Crystal record: Pd3RuPt2Si3 (Amm2)

Pd3RuPt2Si3 was built from PdNiSi (P-62m) by replacing Ni by Ru, then replacing 66.7% of the Ru by Pt in an ordered pattern.

Structure relaxed by PBEsol in the program GPAW. Relaxed separately: the machine-learned potential MACE-MPA-0.

Computing times, on virtual CPUs of a shared server
Method | k-points | One run
PBEsol (GPAW) | 6×6×8 | 2.1 min on 6 CPUs
MACE-MPA-0 | n/a | under 1 s on 1 CPU
One run is the wall time to compute the 9-atom cell from scratch, at fixed geometry with those k-points, plus any analysis of its bands, orbitals and charges, which differs between methods.

The density of states is a broadened average over interpolated bands, and can be 20% or more from the value at the Fermi level itself.

The crystal is orthorhombic (Amm2). Its primitive cell in POSCAR format:
Pd3RuPt2Si3
1.0
-3.2478 5.4945 0
-3.1345 -5.429 0
0 0 3.6499
Si Pt Ru Pd
3 2 1 3
Direct
0.6722 0.327 0
0.3278 0.6547 0
0 0.0077 0.5
0.7324 0.732 0
0.2676 0.9996 0
0 0.2574 0
0.3918 0.4043 0.5
0.6082 0.0125 0.5
0 0.6048 0.5

At 0 K, MACE-MPA-0 finds it unstable, with imaginary vibration in a supercell of 72 atoms (down to 30i cm⁻¹).

Formation energy (eV/atom): PBEsol gives −0.646, MACE-MPA-0 gives −0.635
Volume per atom (Å³): PBEsol gives 14.14, MACE-MPA-0 gives 14.42
Bulk modulus (GPa): MACE-MPA-0 gives 193
Density of states within 0.4 eV of E_F (states/eV per atom): PBEsol gives 0.48

It has no band gap in PBEsol, and the states at the Fermi level are mainly Ru d and Pd d.